Relaxed structures: NiBi2O6

One point defect at a time was put into NiBi2O6: O vacancy (site 1 of 2); O vacancy (site 2 of 2). The perfect cell has 36 atoms. Its lattice was held, and the atoms relaxed.

A neutral O vacancy (site 1 of 2) in NiBi2O6 (Pnnm), 36-atom cell, relaxed in r2SCAN:
35
Lattice="-5.572 5.2981 0 5.572 5.2981 0 0 -5.2981 -8.4508" pbc="T T T"
O 0.838 -1.986 -7.169
O 4.211 1.91 -7.162
O -0.929 1.871 -7.12
O 1.186 3.417 -7.102
Bi 0.043 0.004 -6.705
Bi -0.062 5.308 -6.64
Bi -2.775 2.643 -6.042
Bi 2.755 2.685 -5.904
O -1.745 -0.738 -5.621
O 1.832 0.741 -5.631
O -3.862 0.758 -5.446
O -1.541 4.449 -5.449
Ni -2.731 0.016 -4.228
O -1.81 1.625 -4.232
O 3.762 1.625 -4.219
O -3.707 3.718 -4.247
O 1.865 3.718 -4.204
Ni -2.731 5.314 -4.223
O 1.71 0.758 -3.005
O 4.031 4.449 -3.002
O -1.745 4.561 -2.83
O 1.832 6.039 -2.82
Bi -2.817 2.685 -2.547
Bi 2.797 2.643 -2.409
Bi -0.062 0.01 -1.811
Bi 0.043 5.302 -1.746
O -1.361 1.91 -1.289
O 0.838 3.312 -1.282
O -4.386 3.417 -1.349
O -0.929 7.169 -1.331
Ni -0.344 2.793 0
O -1.084 4.47 0
O 1.066 6.262 0
Ni 0.14 7.885 0
O -0.858 9.452 0

A neutral O vacancy (site 1 of 2) in NiBi2O6 (Pnnm), 36-atom cell, relaxed in PBEsol:
35
Lattice="-5.5584 5.3136 0 5.5584 5.3136 0 0 -5.3136 -8.4578" pbc="T T T"
O 0.902 -1.968 -7.171
O 4.302 1.887 -7.164
O -0.972 1.9 -7.126
O 1.162 3.44 -7.127
Bi 0.03 0.02 -6.717
Bi -0.071 5.299 -6.624
Bi -2.787 2.653 -6.011
Bi 2.765 2.676 -5.94
O -1.753 -0.732 -5.637
O 1.826 0.729 -5.634
O -3.87 0.771 -5.463
O -1.565 4.443 -5.427
Ni -2.738 0.007 -4.243
O -1.804 1.604 -4.236
O 3.754 1.604 -4.222
O -3.716 3.732 -4.228
O 1.842 3.732 -4.23
Ni -2.738 5.321 -4.215
O 1.688 0.771 -2.995
O 3.993 4.443 -3.031
O -1.753 4.582 -2.821
O 1.826 6.042 -2.824
Bi -2.794 2.676 -2.517
Bi 2.772 2.653 -2.446
Bi -0.071 -0.014 -1.834
Bi 0.03 5.333 -1.741
O -1.256 1.887 -1.294
O 0.902 3.346 -1.286
O -4.396 3.44 -1.33
O -0.972 7.213 -1.331
Ni -0.262 2.782 0
O -1.058 4.451 0
O 1.045 6.337 0
Ni 0.103 7.938 0
O -0.88 9.517 0

A neutral O vacancy (site 2 of 2) in NiBi2O6 (Pnnm), 36-atom cell, spin-polarized, relaxed in r2SCAN:
35
Lattice="-5.572 5.2981 0 5.572 5.2981 0 0 -5.2981 -8.4508" pbc="T T T"
O 0.826 -4.196 -8.428
O -1.014 -1.011 -8.404
O 1.049 0.97 -8.42
Ni 0.146 2.579 -8.39
O -0.876 4.154 -8.343
O 1.263 3.46 -7.122
O -1.049 -3.338 -6.98
O -0.834 1.821 -6.942
Bi 0.021 5.281 -6.75
Bi 0.023 -0.072 -6.624
Bi -2.704 2.676 -6.114
Bi 2.808 2.667 -5.876
O -1.956 -0.703 -5.675
O 1.988 0.762 -5.69
O -4.117 0.823 -5.529
O -1.429 4.468 -5.459
O -1.992 1.592 -4.375
O -3.647 3.779 -4.304
Ni 2.617 5.271 -4.278
O 3.828 1.67 -4.179
O 1.75 3.649 -4.216
Ni -2.655 5.359 -4.238
O 1.695 0.808 -3.069
O 3.813 4.544 -3.06
O 1.629 6.052 -2.883
O -1.735 4.571 -2.806
Bi -2.851 2.647 -2.574
Bi 2.784 2.658 -2.391
Bi -0.024 -0.015 -1.881
Bi -0.023 5.301 -1.661
O -1.302 1.825 -1.417
O 1.126 8.665 -1.337
O 0.961 3.436 -1.232
O -0.993 7.154 -1.199
Ni -0.199 2.638 -0.053

A neutral O vacancy (site 2 of 2) in NiBi2O6 (Pnnm), 36-atom cell, spin-polarized, relaxed in PBEsol:
35
Lattice="-5.5584 5.3136 0 5.5584 5.3136 0 0 -5.3136 -8.4578" pbc="T T T"
O 0.876 -4.224 -8.456
O -0.942 -1.065 -8.408
O 1.006 1.034 -8.444
Ni 0.077 2.624 -8.433
O -0.923 4.204 -8.411
O 1.2 3.468 -7.16
O -0.961 -3.335 -6.988
O -0.907 1.864 -7.007
Bi 0.003 5.282 -6.724
Bi 0.002 -0.018 -6.646
Bi -2.77 2.679 -6.099
Bi 2.8 2.666 -5.922
O -1.917 -0.711 -5.666
O 1.94 0.749 -5.671
O -4.061 0.812 -5.513
O -1.49 4.465 -5.443
O -1.957 1.59 -4.388
O -3.686 3.783 -4.282
Ni 2.645 5.284 -4.278
O 3.811 1.637 -4.187
O 1.757 3.668 -4.222
Ni -2.684 5.358 -4.227
O 1.688 0.81 -3.013
O 3.832 4.527 -3.032
O 1.673 6.05 -2.879
O -1.764 4.573 -2.81
Bi -2.838 2.649 -2.568
Bi 2.788 2.658 -2.436
Bi -0.035 -0.011 -1.831
Bi -0.013 5.302 -1.686
O -1.219 1.896 -1.363
O 1.07 8.717 -1.363
O 1.071 3.43 -1.197
O -1.051 7.177 -1.241
Ni -0.093 2.621 -0.036
